FeRu5Si4 (P4/mmm)

FeRu5Si4 was modelled from CrRu5Si4 (P4/mmm) by replacing Cr by Fe.

Method
The geometry is from r2SCAN (our DFT code, 500 eV cutoff) under symmetry constraints. Values from the hybrid HSE06 (our DFT code) and PBEsol (our DFT code) follow a separate relaxation.

Computing times, on virtual CPUs of a shared AMD EPYC server
Method | k-points | One run
r2SCAN (our DFT code) | 11×11×2 | 87 s on 1 CPU
PBEsol (our DFT code) | 11×11×2 | 59 s on 1 CPU
mBEEF (VASP) | 11×11×2 | not given
r2SCAN+rVV10 (our DFT code) | 11×11×2 | 91 s on 4 CPUs
HSE06 (our DFT code) | 10×10×2 | 50 s on 8 CPUs
PBEsol+DMFT (w2dynamics) | 12×12×2 | not given
One run is the wall time to compute the 10-atom cell from scratch, at fixed geometry with those k-points, plus any analysis of its bands, orbitals and charges, which differs between methods. DMFT's k-points and times are for primitive cells, which can have fewer atoms, and one run covers its bands and all the iterations of its loop.

r2SCAN tends to overstate a metal's moments. HSE06 tends to make a metal's bands too wide and its moments too large, so a GGA is often nearer to measurement. Bulk FeRu5Si4 was computed with parallel spins. At its relaxed geometry under PBEsol, the lower of two antiparallel starts ends about 25 meV per magnetic atom lower, so the moment, gap and stability given are not the ground state's.

Properties
Method | Formation energy (eV/atom) | Spin moment per atom (μB) | Volume per atom (Å³) | Bulk modulus (GPa)
r2SCAN | −0.553 | 0.43 | 12.52 | 268
HSE06 | −0.747 | 0.45 | 12.39 | n/a
PBEsol | −0.557 | 0.38 | 12.39 | 267

It has no band gap in r2SCAN, and the states at the Fermi level are mainly Ru d and Fe d. It has none in HSE06 either. Dynamical mean-field theory (PBEsol+DMFT in w2dynamics; U = 6.6 eV and J = 0.82 eV on Fe d; U = 4.7 eV and J = 0.62 eV on Ru d) describes the paramagnet at 600 K. Such results depend on U and J. The paramagnet is a bad metal, in which d electrons of Fe scatter too strongly to form quasiparticles, so it has no mass enhancement. It has unscreened d moments of up to 2.6 μB.

Stability
At 0 K, PBEsol finds no imaginary vibration at the zone centre.

Structure
The crystal is tetragonal (P4/mmm). Its primitive cell in JSON:
{"lattice_angstrom": [[2.9187, 0.0, 0.0], [0.0, 2.9187, 0.0], [0.0, 0.0, 14.6908]], "species": ["Si", "Si", "Si", "Si", "Fe", "Ru", "Ru", "Ru", "Ru", "Ru"], "fractional": [[0.0, 0.0, 0.199], [0.0, 0.0, 0.801], [0.0, 0.0, 0.4001], [0.0, 0.0, 0.5999], [0.0, 0.0, 0.0], [0.5, 0.5, 0.5], [0.5, 0.5, 0.1078], [0.5, 0.5, 0.8922], [0.5, 0.5, 0.3033], [0.5, 0.5, 0.6967]]}